Relaxed structures: V5S4

In V5S4, every V atom was replaced by Ti, Cr or Fe. Each began in the structure of V5S4, and the atoms and the lattice relaxed within its symmetry.

V5S4 (I4/m), relaxed in vdW-DF3-opt1 (Quantum ESPRESSO):
{"group": "I4/m", "cell": {"a": 8.883, "c": 3.137}, "sites": [["S", "8h", 0.0622, 0.273, 0], ["V", "2a", 0, 0, 0], ["V", "8h", 0.1211, 0.7999, 0.5]]}

V5S4 (I4/m), relaxed in r2SCAN+rVV10 (our DFT code):
{"group": "I4/m", "cell": {"a": 8.902, "c": 3.157}, "sites": [["S", "8h", 0.0637, 0.2723, 0], ["V", "2a", 0, 0, 0], ["V", "8h", 0.1204, 0.8003, 0.5]]}

Ti5S4 (I4/m), relaxed in vdW-DF3-opt1 (Quantum ESPRESSO):
{"group": "I4/m", "cell": {"a": 9.313, "c": 3.325}, "sites": [["S", "8h", 0.0607, 0.2651, 0], ["Ti", "2a", 0, 0, 0], ["Ti", "8h", 0.1274, 0.8014, 0.5]]}

Ti5S4 (I4/m), relaxed in r2SCAN+rVV10 (our DFT code):
{"group": "I4/m", "cell": {"a": 9.347, "c": 3.352}, "sites": [["S", "8h", 0.0619, 0.2636, 0], ["Ti", "2a", 0, 0, 0], ["Ti", "8h", 0.127, 0.8009, 0.5]]}

Cr5S4 (I4/m), spin-polarized, not the ground state, relaxed in PBEsol (our DFT code):
{"group": "I4/m", "cell": {"a": 8.412, "c": 3.219}, "sites": [["Cr", "2a", 0, 0, 0], ["Cr", "8h", 0.116, 0.7976, 0.5], ["S", "8h", 0.0589, 0.2709, 0]]}

Cr5S4 (I4/m), spin-polarized, not the ground state, relaxed in r2SCAN+rVV10 (our DFT code) (doubtful):
{"group": "I4/m", "cell": {"a": 9.509, "c": 3.618}, "sites": [["Cr", "2a", 0, 0, 0], ["Cr", "8h", 0.1059, 0.7846, 0.5], ["S", "8h", 0.0765, 0.2454, 0]]}

Fe5S4 (I4/m), spin-polarized, relaxed in r2SCAN (our DFT code):
{"group": "I4/m", "cell": {"a": 8.794, "c": 3.511}, "sites": [["Fe", "2a", 0, 0, 0], ["Fe", "8h", 0.1096, 0.813, 0.5], ["S", "8h", 0.069, 0.2664, 0]]}

Fe5S4 (I4/m), spin-polarized, relaxed in r2SCAN+rVV10 (our DFT code):
{"group": "I4/m", "cell": {"a": 8.876, "c": 3.412}, "sites": [["Fe", "2a", 0, 0, 0], ["Fe", "8h", 0.1121, 0.8087, 0.5], ["S", "8h", 0.069, 0.2689, 0]]}

Cr5S4 (I4/m), held on the lattice of V5S4, spin-polarized, relaxed in r2SCAN (our DFT code) (doubtful):
{"group": "I4/m", "cell": {"a": 8.93, "c": 3.168}, "sites": [["Cr", "2a", 0, 0, 0], ["Cr", "8h", 0.1186, 0.8002, 0.5], ["S", "8h", 0.0628, 0.2625, 0]]}

Cr5S4 (I4/m), held on the lattice of V5S4, spin-polarized, relaxed in PBEsol (our DFT code):
{"group": "I4/m", "cell": {"a": 8.857, "c": 3.116}, "sites": [["Cr", "2a", 0, 0, 0], ["Cr", "8h", 0.1157, 0.7967, 0.5], ["S", "8h", 0.0656, 0.266, 0]]}

Cr5S4 (I4/m), held on the lattice of V5S4, spin-polarized, relaxed in r2SCAN+rVV10 (our DFT code) (doubtful):
{"group": "I4/m", "cell": {"a": 8.902, "c": 3.157}, "sites": [["Cr", "2a", 0, 0, 0], ["Cr", "8h", 0.1196, 0.8027, 0.5], ["S", "8h", 0.0616, 0.266, 0]]}
